Magnetic moments of Li3NiB3O7 (P-1)

The starting structure is that of Li3CuB3O7 (P-1), with Cu replaced by Ni.

Method
VASP relaxed the atoms and the lattice in PBE+U, with PBE PAW potentials (Li_sv, B, O, Ni_pv), a 520 eV cutoff, Gaussian smearing of 0.05 eV, U = 6.2 eV on Ni d and 7×3×3 k-points along the computed cell's own vectors. r2SCAN was run once at that geometry, with no U, from the same starting spins. The spins are collinear and spin–orbit coupling is left out, so no moment has an orbital part. An atom's moment is the part within a sphere round it, so the atoms' moments needn't add up to the cell's. In a test, such moments on V to Ni lay typically 0.2 to 0.4 μB from measured ordered moments. In a test, a search of spin orders like the one below ended with antiparallel spins for three in four known antiferromagnets, and with parallel ones for seven in eight ferromagnets.

Computing times, on virtual CPUs of a shared server
Method | k-points | Work | Runs | Total CPU time
PBE+U (VASP) | 7×3×3 | 1 cell of 28 atoms, relaxed | 3 | 3.1 h
r2SCAN (VASP) | 7×3×3 | 1 cell of 28 atoms, fixed geometry | 1 | 2.1 h
A total includes any relaxation, mostly from another method's geometry, and further runs for band edges, spin states, other properties or references, whose cells and meshes can differ.

The PBE+U formation energy is against the pure elements, each relaxed by the same method but with no U on Ni. It includes the fitted corrections of Wang et al. (2021) that the Materials Project uses: −0.687 eV for each O and −2.541 eV for each Ni. In a test on known compounds, such values lay typically 0.05 eV per atom from measured enthalpies, and over 0.18 in one case of ten. It doesn't show whether the crystal is stable against other compounds.

Structure
The crystal is triclinic, P-1 (No. 2), with a = 3.232 Å, b = 8.766 Å, c = 9.605 Å, α = 84.6°, β = 89.3°, γ = 82.9°. These and the sites are of the conventional cell, and the computed one has 28 atoms.

Element | Site | Position | Spin moment in PBE+U (μB) | Spin moment in r2SCAN (μB)
Li | 2i | 0.5207, 0.4010, 0.3554 | 0.00 | 0.00
Li | 2i | 0.4610, 0.7611, 0.0463 | 0.00 | 0.00
Li | 2i | 0.0180, 0.5268, 0.1350 | 0.00 | 0.00
B | 2i | 0.5049, 0.2811, 0.6910 | 0.00 | 0.00
B | 2i | 0.2913, 0.0064, 0.7480 | 0.00 | 0.00
B | 2i | 0.9669, 0.2452, 0.1587 | 0.00 | 0.00
O | 2i | 0.5637, 0.2770, 0.5489 | 0.05 | 0.08
O | 2i | 0.7429, 0.0214, 0.3878 | 0.08 | 0.12
O | 2i | 0.0571, 0.2960, 0.2848 | 0.03 | 0.04
O | 2i | 0.4797, 0.5947, 0.2368 | 0.00 | 0.01
O | 2i | 0.4215, 0.1442, 0.7815 | 0.00 | 0.00
O | 2i | 0.7951, 0.1024, 0.1444 | 0.00 | 0.00
O | 2i | 0.0112, 0.3302, 0.0353 | 0.00 | 0.00
Ni | 2i | 0.1499, 0.1534, 0.4615 | 1.79 | 1.69

Results
Net spin moment of the 28-atom cell: PBE+U gives 4.00 μB, r2SCAN gives 4.00 μB
Formation energy: PBE+U gives −2.518 eV/atom
Volume: PBE+U gives 9.60 Å³ per atom

In PBE+U the state given has parallel spins, and a gap at the computed k-points. Its spins started with sizes of 3 μB on Ni. The crystal was first relaxed from a start with parallel spins, and one other pattern of signs was then tried at that geometry. The first state is the one given. The other had antiparallel spins that cancel, and lay within 1 meV per atom of Ni of it, above or below. So small a difference leaves the true order open. The relaxation kept the symmetry of the atoms and their starting spins. Any distortions of under 0.02 Å were then averaged out.